Trigonal MgHgZn4Te6 from first principles

The starting structure is that of ZnTe (P6_3mc), with 1/6 of the Zn replaced by Mg and 1/6 of the Zn replaced by Hg in one ordered arrangement.

Structure relaxed by r2SCAN in our DFT code. Relaxed separately: PBEsol (our DFT code), the machine-learned potential PET-OMAD-S and the hybrid HSE06 (our DFT code).

Computing times, on virtual CPUs of a shared AMD EPYC server
Method | k-points | One run
r2SCAN (our DFT code) | 6×6×1 | 53 s on 1 CPU
r2SCAN (VASP) | 6×6×1 | not given
PBEsol (our DFT code) | 6×6×1 | 38 s on 1 CPU
r2SCAN+SOC (our DFT code) | 6×6×1 | 58 s on 2 CPUs
HSE06 (our DFT code) | 3×3×1 | 81 s on 1 CPU
HSE06 (VASP) | 3×3×1 | not given
PET-OMAD-S | n/a | under 1 s on 1 CPU
One run is the wall time to compute the 12-atom cell from scratch, at fixed geometry with those k-points, plus any analysis of its bands, orbitals and charges, which differs between methods. Semilocal runs correct the energies, forces and stresses of HSE06 (our DFT code) and HSE06 (VASP) for a coarse k-mesh, and a single run's time leaves them out.

The crystal is trigonal (P3m1). Its primitive cell in extended XYZ format, in Å:
12
Lattice="4.4004 0 0 -2.2002 3.8109 0 0 0 21.855" pbc="T T T"
Mg 0 2.541 0.086
Zn 2.2 1.27 3.761
Zn 0 2.541 7.272
Zn 2.2 1.27 10.776
Zn 2.2 1.27 18.238
Te 0 2.541 2.89
Te 2.2 1.27 6.414
Te 0 2.541 9.929
Te 2.2 1.27 13.424
Te 0 2.541 17.396
Te 2.2 1.27 20.894
Hg 0 2.541 14.588

Mg has 4 Te at 2.75 to 2.80 Å; Zn has 4 Te at 2.65 to 2.69 Å; Hg has 4 Te at 2.79 to 2.81 Å.

Method | Formation energy (eV/atom) | Bulk modulus (GPa) | Shear modulus (GPa)
r2SCAN | −0.560 | n/a | n/a
PBEsol | −0.403 | 45 | 18
PET-OMAD-S | −0.410 | 44 | 18
HSE06 | −0.614 | n/a | n/a

At 0 K, PBEsol finds no imaginary vibration at the zone centre, though PET-OMAD-S finds a vibration that is very soft or unstable.